Relaxed structures: Sc2GaAlN4

Films of Sc2GaAlN4 with (110) faces were cut to different thicknesses. Each has the bulk's composition, and bare surfaces. The in-plane lattice was held at the bulk's, and all atoms relaxed.

Sc2GaAlN4 (P4/mmm), relaxed in PBEsol (Quantum ESPRESSO):
{"group": "P4/mmm", "cell": {"a": 3.057, "c": 8.705}, "sites": [["Al", "1b", 0, 0, 0.5], ["Ga", "1a", 0, 0, 0], ["N", "1c", 0.5, 0.5, 0], ["N", "1d", 0.5, 0.5, 0.5], ["N", "2g", 0, 0, 0.2584], ["Sc", "2h", 0.5, 0.5, 0.2531]]}

The (110) surface of Sc2GaAlN4 (P4/mmm), 4.3 Å film, relaxed in PBEsol (Quantum ESPRESSO):
16
Lattice="8.7047 0 0 0 4.3232 0 0 0 15.1639" pbc="T T F"
N 0 0 6.52
Sc 2.21 0 6.469
N 4.352 0 6.537
Sc 6.495 0 6.469
N 2.271 2.162 6.533
N 6.434 2.162 6.533
Ga 0 2.162 6.637
Al 4.352 2.162 6.685
Ga 0 0 8.527
Al 4.352 0 8.479
N 2.271 0 8.631
N 6.434 0 8.631
N 0 2.162 8.644
N 4.352 2.162 8.627
Sc 2.21 2.162 8.695
Sc 6.495 2.162 8.695

The (110) surface of Sc2GaAlN4 (P4/mmm), 6.5 Å film, relaxed in PBEsol (Quantum ESPRESSO):
24
Lattice="8.7047 0 0 0 4.3232 0 0 0 17.3278" pbc="T T F"
Sc 2.226 0 6.484
Sc 6.479 0 6.484
N 2.28 2.162 6.481
N 6.425 2.162 6.481
N 0 0 6.602
Ga 0 2.162 6.617
N 4.352 0 6.656
Al 4.352 2.162 6.721
Ga 0 0 8.664
N 2.241 0 8.664
Al 4.352 0 8.664
N 6.463 0 8.664
N 0 2.162 8.664
Sc 2.174 2.162 8.664
N 4.352 2.162 8.664
Sc 6.531 2.162 8.664
Al 4.352 2.162 10.607
N 0 0 10.726
N 4.352 0 10.672
Ga 0 2.162 10.71
Sc 2.226 0 10.844
Sc 6.479 0 10.844
N 2.28 2.162 10.846
N 6.425 2.162 10.846

The (110) surface of Sc2GaAlN4 (P4/mmm), 8.7 Å film, relaxed in PBEsol (Quantum ESPRESSO):
32
Lattice="8.7047 0 0 0 4.3232 0 0 0 19.4917" pbc="T T F"
Sc 2.239 0 6.47
Sc 6.465 0 6.47
N 2.31 2.162 6.49
N 6.395 2.162 6.49
N 0 0 6.573
Ga 0 2.162 6.624
N 4.352 0 6.716
Al 4.352 2.162 6.772
Ga 0 0 8.626
N 2.21 0 8.643
N 6.494 0 8.643
Al 4.352 0 8.709
N 0 2.162 8.66
Sc 2.171 2.162 8.672
N 4.352 2.162 8.745
Sc 6.534 2.162 8.672
N 4.352 0 10.747
N 0 0 10.832
Sc 2.171 0 10.82
Sc 6.534 0 10.82
N 2.21 2.162 10.849
Al 4.352 2.162 10.782
N 6.494 2.162 10.849
Ga 0 2.162 10.865
Al 4.352 0 12.72
N 4.352 2.162 12.776
Ga 0 0 12.868
N 0 2.162 12.919
N 2.31 0 13.002
N 6.395 0 13.002
Sc 2.239 2.162 13.021
Sc 6.465 2.162 13.021

The (110) surface of Sc2GaAlN4 (P4/mmm), 10.8 Å film, relaxed in PBEsol (Quantum ESPRESSO):
40
Lattice="8.7047 0 0 0 4.3232 0 0 0 21.6557" pbc="T T F"
Sc 2.242 0 6.476
Sc 6.463 0 6.476
N 2.308 2.162 6.487
N 6.396 2.162 6.487
N 0 0 6.603
Ga 0 2.162 6.637
N 4.352 0 6.718
Al 4.352 2.162 6.774
N 2.232 0 8.649
N 6.473 0 8.649
Ga 0 0 8.658
Al 4.352 0 8.724
N 0 2.162 8.676
Sc 2.18 2.162 8.666
Sc 6.524 2.162 8.666
N 4.352 2.162 8.761
N 0 0 10.828
Sc 2.183 0 10.828
N 4.352 0 10.828
Sc 6.522 0 10.828
Ga 0 2.162 10.828
N 2.214 2.162 10.828
Al 4.352 2.162 10.828
N 6.491 2.162 10.828
Al 4.352 0 12.932
N 4.352 2.162 12.895
Ga 0 0 12.998
N 2.232 0 13.007
N 6.473 0 13.007
N 0 2.162 12.98
Sc 2.18 2.162 12.99
Sc 6.524 2.162 12.99
N 4.352 0 14.938
Al 4.352 2.162 14.881
Ga 0 2.162 15.019
N 0 0 15.053
Sc 2.242 0 15.18
Sc 6.463 0 15.18
N 2.308 2.162 15.168
N 6.396 2.162 15.168
